Computed properties of La4N2Te3 (Pnnm)

This crystal was built from La4N2S3 (Pnnm) by replacing S by Te.

The geometry is from PBE (our DFT code, 420 eV cutoff) under symmetry constraints. Single-point runs followed with the hybrid HSE06 (VASP). Values from the machine-learned potential MACE-MPA-0+D3(BJ) follow a separate relaxation.

Computing times, on virtual CPUs of a shared Intel Xeon (Granite Rapids) server
Method | k-points | One run
PBE (our DFT code) | 3×1×5 | 2.3 min on 2 CPUs
r2SCAN+D3(BJ)-ATM (our DFT code) | 3×1×5 | 72 s on 1 CPU
HSE06 (VASP) | 2×1×3 | not given
MACE-MPA-0+D3(BJ) | n/a | under 1 s on 1 CPU
One run is the wall time to compute the 18-atom cell from scratch, at fixed geometry with those k-points, plus any analysis of its bands, orbitals and charges, which differs between methods.

Spin-orbit coupling is left out of the properties listed below, though the crystal holds Te.

Property | Method and value
Band gap (eV) | PBE gives 0.72, HSE06 gives 1.30
Formation energy (eV/atom) | PBE gives −1.562, MACE-MPA-0+D3(BJ) gives −1.624
Volume per atom (Å³) | PBE gives 30.31, MACE-MPA-0+D3(BJ) gives 29.17
Bulk modulus (GPa) | PBE gives 51, MACE-MPA-0+D3(BJ) gives 49
Harmonic-mean electron mass (m_e) | PBE gives 0.661
Harmonic-mean hole mass (m_e) | PBE gives 0.73

In PBE the gap is direct; the valence edge is mainly Te p.

At 0 K, PBE finds no imaginary vibration at the zone centre.

The crystal is orthorhombic (Pnnm). Its primitive cell in extended XYZ format, in Å:
18
Lattice="7.7874 0 0 0 16.6183 0 0 0 4.2162" pbc="T T T"
N 6.912 9.59 0
N 4.769 1.281 2.108
N 0.875 7.028 0
N 3.019 15.337 2.108
Te 1.461 11.812 2.108
Te 2.432 3.503 0
Te 5.355 13.116 0
Te 0 0 0
Te 6.326 4.806 2.108
Te 3.894 8.309 2.108
La 2.301 14.226 0
La 1.593 5.917 2.108
La 5.39 15.596 2.108
La 6.195 10.701 2.108
La 1.496 9.332 0
La 6.291 7.287 0
La 2.397 1.022 2.108
La 5.486 2.392 0

La has 2 N at 2.39 to 2.49 and 4 Te at 3.25 to 3.35 Å.